Relaxed structures: InAlAsSb

In InAlAsSb, every As atom was replaced by N or P. Each began in the structure of InAlAsSb, and the atoms and the lattice relaxed within its symmetry.

InAlAsSb (P2221), relaxed in PBEsol (our DFT code):
{"group": "P222_1", "cell": {"a": 6.106, "b": 6.106, "c": 6.099}, "sites": [["Al", "2c", 0, 0.2274, 0.25], ["As", "2a", 0.233, 0, 0], ["In", "2d", 0.5, 0.2372, 0.75], ["Sb", "2b", 0.2284, 0.5, 0.5]]}

InAlAsSb (P2221), relaxed in rev-vdW-DF2 (VASP):
{"group": "P222_1", "cell": {"a": 6.158, "b": 6.167, "c": 6.149}, "sites": [["Al", "2a", 0.2276, 0, 0.5], ["As", "2c", 0, 0.2319, 0.75], ["In", "2b", 0.2374, 0.5, 0], ["Sb", "2d", 0.5, 0.2283, 0.25]]}

InAlAsSb (P2221), relaxed in GAM (VASP):
{"group": "P222_1", "cell": {"a": 6.265, "b": 6.284, "c": 6.25}, "sites": [["Al", "2a", 0.2286, 0, 0.5], ["As", "2c", 0, 0.2304, 0.75], ["In", "2b", 0.2383, 0.5, 0], ["Sb", "2d", 0.5, 0.227, 0.25]]}

InAlAsSb (P2221), relaxed in HSEsol (our DFT code):
{"group": "P222_1", "cell": {"a": 6.071, "b": 6.072, "c": 6.065}, "sites": [["Al", "2c", 0, 0.2286, 0.25], ["As", "2a", 0.233, 0, 0], ["In", "2d", 0.5, 0.2363, 0.75], ["Sb", "2b", 0.23, 0.5, 0.5]]}

InAlAsSb (P2221), relaxed in HSE06 (our DFT code):
{"group": "P222_1", "cell": {"a": 6.121, "b": 6.129, "c": 6.114}, "sites": [["Al", "2a", 0.2289, 0, 0.5], ["As", "2c", 0, 0.2319, 0.75], ["In", "2b", 0.2364, 0.5, 0], ["Sb", "2d", 0.5, 0.2295, 0.25]]}

InAlNSb (P2221), unstable to distortion according to a learned potential, relaxed in r2SCAN (our DFT code) (doubtful: it relaxed to a cell whose proportions differ from the given one's by over 8%):
{"group": "P222_1", "cell": {"a": 5.424, "b": 5.892, "c": 5.214}, "sites": [["Al", "2c", 0, 0.1514, 0.25], ["In", "2d", 0.5, 0.1644, 0.75], ["N", "2a", 0.1874, 0, 0], ["Sb", "2b", 0.2235, 0.5, 0.5]]}

InAlNSb (P2221), unstable to distortion according to a learned potential, relaxed in HSEsol (our DFT code) (doubtful: it relaxed to a cell whose proportions differ from the given one's by over 8%):
{"group": "P222_1", "cell": {"a": 5.337, "b": 5.77, "c": 5.232}, "sites": [["Al", "2c", 0, 0.1498, 0.25], ["In", "2d", 0.5, 0.1738, 0.75], ["N", "2a", 0.1985, 0, 0], ["Sb", "2b", 0.2174, 0.5, 0.5]]}

InAlNSb (P2221), unstable to distortion according to a learned potential, relaxed in HSE06 (our DFT code) (doubtful: it relaxed to a cell whose proportions differ from the given one's by over 8%):
{"group": "P222_1", "cell": {"a": 5.405, "b": 5.796, "c": 5.273}, "sites": [["Al", "2c", 0, 0.1489, 0.25], ["In", "2d", 0.5, 0.1747, 0.75], ["N", "2a", 0.1958, 0, 0], ["Sb", "2b", 0.2163, 0.5, 0.5]]}

InAlPSb (P2221), relaxed in PBEsol (our DFT code):
{"group": "P222_1", "cell": {"a": 5.99, "b": 6.009, "c": 5.986}, "sites": [["Al", "2c", 0, 0.2166, 0.25], ["In", "2d", 0.5, 0.2305, 0.75], ["P", "2a", 0.2325, 0, 0], ["Sb", "2b", 0.226, 0.5, 0.5]]}

InAlPSb (P2221), relaxed in rev-vdW-DF2 (VASP):
{"group": "P222_1", "cell": {"a": 6.043, "b": 6.055, "c": 6.026}, "sites": [["Al", "2c", 0, 0.2161, 0.25], ["In", "2d", 0.5, 0.231, 0.75], ["P", "2a", 0.231, 0, 0], ["Sb", "2b", 0.2255, 0.5, 0.5]]}

InAlPSb (P2221), relaxed in GAM (VASP):
{"group": "P222_1", "cell": {"a": 6.101, "b": 6.118, "c": 6.069}, "sites": [["Al", "2c", 0, 0.2135, 0.25], ["In", "2d", 0.5, 0.23, 0.75], ["P", "2a", 0.2289, 0, 0], ["Sb", "2b", 0.224, 0.5, 0.5]]}

InAlPSb (P2221), relaxed in HSEsol (our DFT code):
{"group": "P222_1", "cell": {"a": 5.962, "b": 5.979, "c": 5.957}, "sites": [["Al", "2c", 0, 0.2185, 0.25], ["In", "2d", 0.5, 0.2296, 0.75], ["P", "2a", 0.2324, 0, 0], ["Sb", "2b", 0.2281, 0.5, 0.5]]}

InAlPSb (P2221), held on the lattice of InAlAsSb, relaxed in PBEsol (our DFT code):
{"group": "P222_1", "cell": {"a": 6.104, "b": 6.107, "c": 6.098}, "sites": [["Al", "2c", 0, 0.2178, 0.25], ["In", "2d", 0.5, 0.2307, 0.75], ["P", "2a", 0.2319, 0, 0], ["Sb", "2b", 0.2275, 0.5, 0.5]]}

InAlPSb (P2221), held on the lattice of InAlAsSb, relaxed in r2SCAN (our DFT code):
{"group": "P222_1", "cell": {"a": 6.123, "b": 6.133, "c": 6.117}, "sites": [["Al", "2a", 0.219, 0, 0.5], ["In", "2b", 0.2303, 0.5, 0], ["P", "2c", 0, 0.2302, 0.75], ["Sb", "2d", 0.5, 0.2283, 0.25]]}

InAlPSb (P2221), held on the lattice of InAlAsSb, relaxed in HSEsol (our DFT code):
{"group": "P222_1", "cell": {"a": 6.07, "b": 6.073, "c": 6.064}, "sites": [["Al", "2c", 0, 0.2194, 0.25], ["In", "2d", 0.5, 0.2301, 0.75], ["P", "2a", 0.2322, 0, 0], ["Sb", "2b", 0.2293, 0.5, 0.5]]}

InAlPSb (P2221), held on the lattice of InAlAsSb, relaxed in HSE06 (our DFT code):
{"group": "P222_1", "cell": {"a": 6.121, "b": 6.128, "c": 6.114}, "sites": [["Al", "2a", 0.2192, 0, 0.5], ["In", "2b", 0.2304, 0.5, 0], ["P", "2c", 0, 0.2309, 0.75], ["Sb", "2d", 0.5, 0.2286, 0.25]]}
